NiCoF2Cl2 (Cmmm)

NiCoF2Cl2 was built from FeCoF2Cl2 (Cmmm; itself made from FeF2 by substitution) by replacing Fe by Ni.

GPAW relaxed the cell in PBE, with GPAW's PBE PAW data sets, plane waves to 650 eV, Gaussian smearing of 0.1 eV. That geometry also served for rSCAN (VASP). A copy was also relaxed with the machine-learned potential MACE-MPA-0.

Computing times, on virtual CPUs of a shared server
Method | k-points | One run
PBE (GPAW) | 7×7×10 | 2.3 min on 8 CPUs
rSCAN (VASP) | 7×7×10 | not given
MACE-MPA-0 | n/a | under 1 s on 1 CPU
One run is the wall time to compute the 6-atom cell from scratch, at fixed geometry with those k-points, plus any analysis of its bands, orbitals and charges, which differs between methods.

Bulk NiCoF2Cl2 was computed with one antiparallel order, which can lower its symmetry. At its relaxed geometry under PBE, the parallel order ends about 65 meV per magnetic atom higher, and no other order was tried.

Orthorhombic, Cmmm (No. 65), with a = 6.757 Å, b = 8.051 Å, c = 3.364 Å
F 4g (0.311, 0, 0)
Cl 4j (0, 0.202, 1/2)
Ni 2a (0, 0, 0)
Co 2c (0, 1/2, 1/2)

Co has 2 Cl at 2.40 and 4 F at 2.11 Å; Ni has 4 Cl at 2.34 and 2 F at 2.10 Å.

At 0 K, local-orbital PBEsol in the program SIESTA finds no imaginary vibration at the zone centre.

Property | Method and value
Band gap (eV) | PBE gives 0.24, rSCAN gives 0.88
Formation energy (eV/atom) | PBE gives −1.111
Spin moment per atom (μB) | PBE gives 0.17, rSCAN gives 0.17
Volume per atom (Å³) | PBE gives 15.25, MACE-MPA-0 gives 16.26
Bulk modulus (GPa) | MACE-MPA-0 gives 57
Highest TO phonon at Γ (cm⁻¹) | MACE-MPA-0 gives 396

The PBE gap is so narrow that the bands may be crossed or inverted. LDA in the program VASP disagrees on the volume per atom, giving 13.39 Å³. All-electron PBE in the program FLEUR has no result, as it didn't converge within the allowed steps.